Relaxed structures: Ag2GeSeTe2

In Ag2GeSeTe2, a fraction x of the Ag atoms was replaced by Cu. Every composition used one cell of 12 atoms with 4 of these sites, and the atoms and the lattice relaxed.

CuAg3Ge2Se2Te4 (P1), relaxed in PBEsol:
12
Lattice="6.4419 -3.6554 0.0116 6.4453 3.6613 0.0237 0.019 0.0114 6.9623" pbc="T T T"
Ge 6.424 -1.108 0.046
Ag 4.406 2.412 0.058
Cu 8.401 2.352 0.055
Te 2.045 1.143 0.743
Te 4.216 -2.253 0.778
Se 6.553 1.197 0.977
Ag 8.488 -2.443 3.461
Ag 4.457 -2.337 3.475
Ge 6.507 1.156 3.543
Te 4.385 2.374 4.28
Se 6.5 -1.11 4.479
Te 8.571 2.351 4.486

CuAgGeSeTe2 (P21), relaxed in PBEsol:
{"group": "P2_1", "cell": {"a": 7.221, "b": 6.887, "c": 7.307, "beta": 119.55}, "sites": [["Ag", "2a", 0.3263, 0.0011, 0.3211], ["Cu", "2a", 0.031, 0.0023, 0.6912], ["Ge", "2a", 0.3388, 0.5025, 0.991], ["Se", "2a", 0.3311, 0.1324, 0.9868], ["Te", "2a", 0.0165, 0.6367, 0.6529], ["Te", "2a", 0.3107, 0.6051, 0.3162]]}

Cu3AgGe2Se2Te4 (P1), relaxed in PBEsol:
12
Lattice="6.2626 -3.5593 0.0162 6.2632 3.5604 0.007 0.0127 -0.0085 6.8339" pbc="T T T"
Ge 6.255 -1.14 0.02
Te 4.109 -2.224 0.936
Te 2.006 1.09 0.906
Se 6.376 1.16 0.888
Ge 6.312 1.105 3.428
Cu 4.31 -2.265 3.471
Cu 8.233 -2.347 3.463
Te 10.412 -1.173 4.129
Te 2.155 -1.186 4.315
Se 6.293 -1.245 4.29
Ag 4.259 2.335 6.819
Cu 8.243 2.287 6.834
